Relaxed structures: Mn2AlGaGe2

In Mn2AlGaGe2, the spins of the Mn atoms were started parallel, alternating in sign from one plane of Mn to the next, or absent. Indices refer to the conventional cell of the ordered crystal (Imma). On the tetragonal axes of the simpler crystal in which Al and Ga aren't told apart, (110) is of the type {100}. The atoms, the lattice and the sizes of the moments relaxed in each state.

Mn2AlGaGe2 (Imma), spins ferromagnetic, relaxed in PBEsol:
{"group": "Imma", "cell": {"a": 5.467, "b": 5.48, "c": 11.527}, "sites": [["Al", "4e", 0, 0.25, 0.8921], ["Ga", "4e", 0, 0.25, 0.4001], ["Ge", "4e", 0, 0.25, 0.1096], ["Ge", "4e", 0, 0.25, 0.6166], ["Mn", "8g", 0.25, 0.0082, 0.25]]}

Mn2AlGaGe2 (Imma), spins alternating (110) planes, relaxed in PBEsol:
{"group": "Imma", "cell": {"a": 5.511, "b": 5.514, "c": 11.614}, "sites": [["Al", "4e", 0, 0.25, 0.1458], ["Ga", "4e", 0, 0.25, 0.6479], ["Ge", "4e", 0, 0.25, 0.3626], ["Ge", "4e", 0, 0.25, 0.864], ["Mn", "8f", 0.2483, 0, 0.5]]}

Mn2AlGaGe2 (Imma), no spin, relaxed in PBEsol:
{"group": "Imma", "cell": {"a": 5.566, "b": 5.572, "c": 11.085}, "sites": [["Al", "4e", 0, 0.25, 0.3602], ["Ga", "4e", 0, 0.25, 0.8558], ["Ge", "4e", 0, 0.25, 0.1322], ["Ge", "4e", 0, 0.25, 0.6293], ["Mn", "8f", 0.2471, 0, 0]]}
